Relaxed structures: AlTaO4

In AlTaO4, every Ta atom was replaced by P, Nb or Sb. Each began in the structure of AlTaO4, and the atoms and the lattice relaxed within its symmetry.

AlPO4 (P-421m), unstable to distortion according to a learned potential, relaxed in PBEsol (VASP):
{"group": "P-42_1m", "cell": {"a": 4.336, "c": 5.152}, "sites": [["Al", "2a", 0, 0, 0], ["O", "4e", 0.1856, 0.3144, 0.1594], ["O", "4e", 0.2093, 0.2907, 0.6262], ["P", "2c", 0, 0.5, 0.4084]]}

AlSbO4 (P-421m), unstable to distortion according to a learned potential, relaxed in PBEsol (VASP):
{"group": "P-42_1m", "cell": {"a": 4.712, "c": 5.635}, "sites": [["Al", "2a", 0, 0, 0], ["O", "4e", 0.2016, 0.2984, 0.1311], ["O", "4e", 0.2095, 0.2905, 0.6477], ["Sb", "2c", 0, 0.5, 0.3991]]}
